Relaxed structures: UAgCu4

In UAgCu4, every U atom was replaced by Sc or Dy. Each began in the structure of UAgCu4, and the atoms and the lattice relaxed within its symmetry.

UAgCu4 (F-43m), spin-polarized, not the ground state, relaxed in HSE06 (doubtful):
{"group": "F-43m", "cell": {"a": 7.186}, "sites": [["Ag", "4d", 0.25, 0.25, 0.75], ["Cu", "16e", 0.123, 0.123, 0.377], ["U", "4a", 0, 0, 0]]}

ScAgCu4 (F-43m), relaxed in r2SCAN:
{"group": "F-43m", "cell": {"a": 6.929}, "sites": [["Ag", "4d", 0.25, 0.25, 0.75], ["Cu", "16e", 0.1246, 0.1246, 0.3754], ["Sc", "4a", 0, 0, 0]]}

ScAgCu4 (F-43m), relaxed in HSE06:
{"group": "F-43m", "cell": {"a": 7.011}, "sites": [["Ag", "4d", 0.25, 0.25, 0.75], ["Cu", "16e", 0.1247, 0.1247, 0.3753], ["Sc", "4a", 0, 0, 0]]}

DyAgCu4 (F-43m), spin-polarized, relaxed in HSE06:
{"group": "F-43m", "cell": {"a": 7.232}, "sites": [["Ag", "4d", 0.25, 0.25, 0.75], ["Cu", "16e", 0.124, 0.124, 0.376], ["Dy", "4a", 0, 0, 0]]}

DyAgCu4 (F-43m), held on the lattice of UAgCu4, spin-polarized, relaxed in PBEsol:
{"group": "F-43m", "cell": {"a": 7.034}, "sites": [["Ag", "4d", 0.25, 0.25, 0.75], ["Cu", "16e", 0.1241, 0.1241, 0.3759], ["Dy", "4a", 0, 0, 0]]}

DyAgCu4 (F-43m), held on the lattice of UAgCu4, spin-polarized, relaxed in r2SCAN:
{"group": "F-43m", "cell": {"a": 7.129}, "sites": [["Ag", "4d", 0.25, 0.25, 0.75], ["Cu", "16e", 0.124, 0.124, 0.376], ["Dy", "4a", 0, 0, 0]]}

DyAgCu4 (F-43m), held on the lattice of UAgCu4, spin-polarized, relaxed in HSE06:
{"group": "F-43m", "cell": {"a": 7.186}, "sites": [["Ag", "4d", 0.25, 0.25, 0.75], ["Cu", "16e", 0.1241, 0.1241, 0.3759], ["Dy", "4a", 0, 0, 0]]}
